Crystal record: La4NiGa3 (Pmm2)

The starting structure is a calculated one from the Alexandria database (agm006105724).

Our DFT code relaxed the cell in r2SCAN, with our DFT code's soft PAW datasets, plane waves to 500 eV, Gaussian smearing of 0.1 eV. A copy was also relaxed with the hybrid HSE06 (our DFT code), PBEsol (our DFT code) and the machine-learned potential PET-OMat-S.

Computing times, on virtual CPUs of a shared AMD EPYC server
Method | k-points | One run
r2SCAN (our DFT code) | 9×8×4 | 2.9 min on 1 CPU
PBEsol (our DFT code) | 9×8×4 | 96 s on 1 CPU
r2SCAN+rVV10 (our DFT code) | 9×8×4 | 1.7 min on 1 CPU
HSE06 (our DFT code) | 7×7×3 | 2.9 min on 4 CPUs
PET-OMat-S | n/a | under 1 s on 1 CPU
PBEsol+DMFT (w2dynamics) | 8×8×4 | not given
One run is the wall time to compute the 8-atom cell from scratch, at fixed geometry with those k-points, plus any analysis of its bands, orbitals and charges, which differs between methods. DMFT's k-points and times are for primitive cells, which can have fewer atoms, and one run covers its bands and all the iterations of its loop.

The properties listed below are for a state with no moment on Ni. HSE06 tends to make a metal's bands too wide and its moments too large, so a GGA is often nearer to measurement. The density of states is a broadened average over interpolated bands, and can be 20% or more from the value at the Fermi level itself.

The crystal is orthorhombic, Pmm2 (No. 25), with a = 4.326 Å, b = 4.600 Å, c = 10.633 Å. Its sites are Ni 1a (0, 0, 0.2714); Ga 1b (0, 1/2, 0.7644), 1c (1/2, 0, 0.3840), 1d (1/2, 1/2, 0.9034); La 1a (0, 0, 0.0032), 1b (0, 1/2, 0.4528), 1c (1/2, 0, 0.6903), 1d (1/2, 1/2, 0.1896).

Formation energy (eV/atom): r2SCAN gives −0.560, HSE06 gives −0.564, PBEsol gives −0.494, PET-OMat-S gives −0.508
Volume per atom (Å³): r2SCAN gives 26.45, HSE06 gives 26.71, PBEsol gives 25.19, PET-OMat-S gives 26.59
Bulk modulus (GPa): PET-OMat-S gives 50
Density of states at E_F (states/eV per atom): r2SCAN gives 0.87, HSE06 gives 0.69, PBEsol gives 0.99
Highest phonon at Γ (cm⁻¹): r2SCAN gives 200, HSE06 gives 185, PBEsol gives 210, PET-OMat-S gives 199

It has no band gap in r2SCAN, and the states at the Fermi level are mainly La d and Ga p. It has none in HSE06 either. PBEsol in the program GPAW has no result, as it didn't converge within the allowed steps. Dynamical mean-field theory (PBEsol+DMFT in w2dynamics; U = 8.5 eV and J = 0.93 eV on Ni d; no 4f states) describes the paramagnet at 600 K. Such results depend on U and J. The paramagnet is a Fermi liquid. It has a mass enhancement of 1.0 and no large unscreened d moment.

At 0 K, r2SCAN finds it unstable, with imaginary vibration at the zone centre (down to 29i cm⁻¹).